Relaxed structures: K2ZnGeCl6

In K2ZnGeCl6, every K atom was replaced by Na or Cs. Each began in the structure of K2ZnGeCl6, and the atoms and the lattice relaxed within its symmetry.

K2ZnGeCl6 (R3), relaxed in HISS (our DFT code):
{"group": "R3", "cell": {"a": 7.255, "c": 21.997}, "sites": [["Cl", "9b", 0.0422, 0.358, 0.905], ["Cl", "9b", 0.0728, 0.698, 0.4034], ["Ge", "3a", 0, 0, 0.7911], ["K", "3a", 0, 0, 0.4926], ["K", "3a", 0, 0, 0.9988], ["Zn", "3a", 0, 0, 0.2413]]}

Na2ZnGeCl6 (R3), relaxed in PBEsol (our DFT code):
{"group": "R3", "cell": {"a": 6.719, "c": 19.636}, "sites": [["Cl", "9b", 0.0087, 0.3417, 0.9067], ["Cl", "9b", 0.0345, 0.6878, 0.4016], ["Ge", "3a", 0, 0, 0.7954], ["Na", "3a", 0, 0, 0.4863], ["Na", "3a", 0, 0, 0.9983], ["Zn", "3a", 0, 0, 0.244]]}

Na2ZnGeCl6 (R3), relaxed in vdW-DF3-opt1 (Quantum ESPRESSO):
{"group": "R3", "cell": {"a": 6.685, "c": 19.325}, "sites": [["Cl", "9b", 0.0095, 0.3363, 0.4253], ["Cl", "9b", 0.0117, 0.6477, 0.9325], ["Ge", "3a", 0, 0, 0.2049], ["Na", "3a", 0, 0, 0.0032], ["Na", "3a", 0, 0, 0.5141], ["Zn", "3a", 0, 0, 0.7552]]}

Na2ZnGeCl6 (R3), relaxed in r2SCAN+SOC (our DFT code):
{"group": "R3", "cell": {"a": 6.719, "c": 19.904}, "sites": [["Cl", "9b", 0.012, 0.3369, 0.425], ["Cl", "9b", 0.014, 0.6495, 0.9319], ["Ge", "3a", 0, 0, 0.207], ["Na", "3a", 0, 0, 0.0054], ["Na", "3a", 0, 0, 0.5135], ["Zn", "3a", 0, 0, 0.7545]]}

Na2ZnGeCl6 (R3), relaxed in HSE06 (VASP):
{"group": "R3", "cell": {"a": 6.774, "c": 20.467}, "sites": [["Cl", "9b", 0.0119, 0.3392, 0.4259], ["Cl", "9b", 0.0158, 0.701, 0.2636], ["Ge", "3a", 0, 0, 0.2067], ["Na", "3a", 0, 0, 0.0048], ["Na", "3a", 0, 0, 0.5139], ["Zn", "3a", 0, 0, 0.7571]]}

Cs2ZnGeCl6 (Fm-3m), unstable to distortion according to a learned potential, relaxed in PBEsol (our DFT code) (doubtful: two programs disagree under PBEsol):
{"group": "Fm-3m", "cell": {"a": 10.178}, "sites": [["Cl", "24e", 0, 0, 0.2419], ["Cs", "8c", 0.25, 0.25, 0.25], ["Ge", "4b", 0, 0, 0.5], ["Zn", "4a", 0, 0, 0]]}

Cs2ZnGeCl6 (Fm-3m), unstable to distortion according to a learned potential, relaxed in optB86b-vdW+U (VASP):
{"group": "Fm-3m", "cell": {"a": 10.218}, "sites": [["Cl", "24e", 0, 0, 0.2409], ["Cs", "8c", 0.25, 0.25, 0.25], ["Ge", "4b", 0, 0, 0.5], ["Zn", "4a", 0, 0, 0]]}

Cs2ZnGeCl6 (Fm-3m), unstable to distortion according to a learned potential, relaxed in vdW-DF3-opt1 (Quantum ESPRESSO):
{"group": "Fm-3m", "cell": {"a": 10.167}, "sites": [["Cl", "24e", 0, 0, 0.2419], ["Cs", "8c", 0.25, 0.25, 0.25], ["Ge", "4b", 0, 0, 0.5], ["Zn", "4a", 0, 0, 0]]}

Cs2ZnGeCl6 (Fm-3m), unstable to distortion according to a learned potential, relaxed in PBEsol+D3(BJ) (GPAW):
{"group": "Fm-3m", "cell": {"a": 10.052}, "sites": [["Cl", "24e", 0, 0, 0.2578], ["Cs", "8c", 0.25, 0.25, 0.25], ["Ge", "4a", 0, 0, 0], ["Zn", "4b", 0, 0, 0.5]]}

Cs2ZnGeCl6 (Fm-3m), unstable to distortion according to a learned potential, relaxed in r2SCAN+SOC (our DFT code) (doubtful: the cell's symmetry or starting geometry may have kept it from a lower structure):
{"group": "Fm-3m", "cell": {"a": 10.294}, "sites": [["Cl", "24e", 0, 0, 0.2585], ["Cs", "8c", 0.25, 0.25, 0.25], ["Ge", "4a", 0, 0, 0], ["Zn", "4b", 0, 0, 0.5]]}

Cs2ZnGeCl6 (Fm-3m), unstable to distortion according to a learned potential, relaxed in HISS (our DFT code) (doubtful: the cell's symmetry or starting geometry may have kept it from a lower structure):
{"group": "Fm-3m", "cell": {"a": 10.285}, "sites": [["Cl", "24e", 0, 0, 0.2585], ["Cs", "8c", 0.25, 0.25, 0.25], ["Ge", "4a", 0, 0, 0], ["Zn", "4b", 0, 0, 0.5]]}

Cs2ZnGeCl6 (Fm-3m), unstable to distortion according to a learned potential, relaxed in HSE06 (VASP):
{"group": "Fm-3m", "cell": {"a": 10.346}, "sites": [["Cl", "24e", 0, 0, 0.242], ["Cs", "8c", 0.25, 0.25, 0.25], ["Ge", "4b", 0, 0, 0.5], ["Zn", "4a", 0, 0, 0]]}

Cs2ZnGeCl6 (Fm-3m), unstable to distortion according to a learned potential, relaxed in LDA (CP2K):
{"group": "Fm-3m", "cell": {"a": 10.033}, "sites": [["Cl", "24e", 0, 0, 0.2583], ["Cs", "8c", 0.25, 0.25, 0.25], ["Ge", "4a", 0, 0, 0], ["Zn", "4b", 0, 0, 0.5]]}
